Ho3V2Sn6 (Pmmn)

The starting structure is that of Hf3V2Ga6 (Pmmn), with Hf replaced by Ho, and Ga replaced by Sn.

VASP relaxed the atoms and the lattice in PBE, with PBE PAW potentials (V_pv, Sn_d, Ho_3), a 520 eV cutoff, Gaussian smearing of 0.1 eV and 5×3×3 k-points along the computed cell's own vectors. The spins are collinear and spin–orbit coupling is left out, so no moment has an orbital part. An atom's moment is the part within a sphere round it, so the atoms' moments needn't add up to the cell's. In a test, such moments on V to Ni lay typically 0.2 to 0.4 μB from measured ordered moments. In a test, a search of spin orders like the one below ended with antiparallel spins for three in four known antiferromagnets, and with parallel ones for seven in eight ferromagnets.

Computing times, on virtual CPUs of a shared server
Method | k-points | Work | Runs | Total CPU time
PBE (VASP) | 5×3×3 | 1 cell of 22 atoms, relaxed | 11 | 19 h
A total includes any relaxation, mostly from another method's geometry, and further runs for band edges, spin states, other properties or references, whose cells and meshes can differ.

A machine-learned potential finds that the relaxed structure, once disturbed, distorts and gains about 6 meV per atom or more. The 4f electrons of Ho are frozen in the core, as in Ho³⁺, so no computed moment includes theirs. By Hund's rules the free ion has 10 μB, from spin and orbit together, and a crystal's field can lower that. The PBE formation energy is against the pure elements, each relaxed by the same method, and has no fitted corrections. In a test on known compounds, such values lay typically 0.05 eV per atom from measured enthalpies, and over 0.18 in one case of ten. It doesn't show whether the crystal is stable against other compounds.

The crystal is orthorhombic (Pmmn). Its 22-atom cell in fractional coordinates:
a, b, c = 6.065, 9.196, 9.312 Å; α, β, γ = 90°, 90°, 90°
V 0.25 0.25 0.5
V 0.25 0.75 0.5
V 0.75 0.25 0.5
V 0.75 0.75 0.5
Sn 0.5 0.1682 0.2533
Sn 0.5 0.8318 0.2533
Sn 0 0.3318 0.7467
Sn 0 0.6682 0.7467
Sn 0.5 0.5 0.6154
Sn 0 0 0.3846
Sn 0 0.5 0.4067
Sn 0.5 0 0.5933
Sn 0.2543 0.5 0.9943
Sn 0.7457 0.5 0.9943
Sn 0.2457 0 0.0057
Sn 0.7543 0 0.0057
Ho 0.5 0.7579 0.8427
Ho 0.5 0.2421 0.8427
Ho 0 0.7421 0.1573
Ho 0 0.2579 0.1573
Ho 0.5 0.5 0.2923
Ho 0 0 0.7077

Spin moments in μB, without the 4f electrons of Ho, in the same order of atoms:
PBE: 1.76 −1.76 −1.76 1.76 0.00 0.00 0.00 0.00 0.00 0.00 0.00 0.00 0.00 0.00 0.00 0.00 0.00 0.00 0.00 0.00 0.00 0.00

Property | Method and value
Net spin moment of the 22-atom cell, without the 4f electrons of Ho | PBE gives 0.00 μB
Formation energy | PBE gives −0.342 eV/atom
Volume | PBE gives 23.61 Å³ per atom

In PBE the state given has antiparallel spins that cancel, and no gap or one of under 0.1 eV. Its spins started with sizes of 2.5 μB on V. The crystal was first relaxed from a start with parallel spins, and two other patterns of signs were then tried at that geometry. The lower lay 40 meV per atom of V below the first state, so it was relaxed in its turn and is the one given. The first had no atom with a moment of 0.1 μB or more, with a net moment of 0.00 μB for this cell. An order that wasn't tried may lie lower. The relaxation kept the symmetry of the atoms and their starting spins. Any distortions of under 0.02 Å were then averaged out.